Relaxed structures: InGaNAs

Films of InGaNAs with (11-20) faces were cut to different thicknesses. Each has the bulk's composition, and bare surfaces. Indices refer to the conventional cell of the ordered crystal (P3m1). The in-plane lattice was held at the bulk's, and all atoms relaxed.

InGaNAs (P3m1), relaxed in PBEsol (VASP):
{"group": "P3m1", "cell": {"a": 3.623, "c": 6.578}, "sites": [["As", "1b", "1/3", "2/3", 0.8429], ["Ga", "1b", "1/3", "2/3", 0.4617], ["In", "1a", 0, 0, 0.063], ["N", "1a", 0, 0, 0.3923]]}

The (11-20) surface of InGaNAs (P3m1), 3.6 Å film, relaxed in PBEsol (VASP):
8
Lattice="6.5774 0 0 0 6.2752 0 0 0 14.8118" pbc="T T F"
As 1.076 3.398 5.891
Ga 3.228 3.399 7.098
N 4.165 1.831 7.407
In 6.264 1.831 7.407
N 4.165 4.968 7.405
In 6.264 4.968 7.405
Ga 3.228 0.262 7.714
As 1.076 0.261 8.921

The (11-20) surface of InGaNAs (P3m1), 5.4 Å film, relaxed in PBEsol (VASP):
12
Lattice="6.5774 0 0 0 6.2752 0 0 0 16.6237" pbc="T T F"
As 1.012 2.885 5.957
In 6.213 5.017 6.507
N 4.127 5.156 6.798
Ga 3.228 3.5 6.937
As 1.02 0.026 8.312
Ga 3.634 0.062 8.312
N 4.05 2.151 8.312
In 6.338 2.296 8.312
Ga 3.228 3.5 9.687
N 4.127 5.156 9.825
In 6.213 5.017 10.117
As 1.012 2.885 10.667

The (11-20) surface of InGaNAs (P3m1), 7.2 Å film, relaxed in PBEsol (VASP):
16
Lattice="6.5774 0 0 0 6.2752 0 0 0 18.4355" pbc="T T F"
As 1.043 2.965 5.79
In 6.211 4.98 6.59
Ga 3.14 3.458 7.097
N 4.158 5.063 7.085
In 6.274 2.219 8.01
As 0.998 0.016 8.337
N 4.042 2.131 8.274
Ga 3.602 0.086 8.377
As 0.998 3.154 10.099
Ga 3.602 3.223 10.059
N 4.042 5.268 10.161
In 6.274 5.356 10.426
Ga 3.14 0.32 11.339
N 4.158 1.925 11.35
In 6.211 1.843 11.846
As 1.043 6.103 12.645
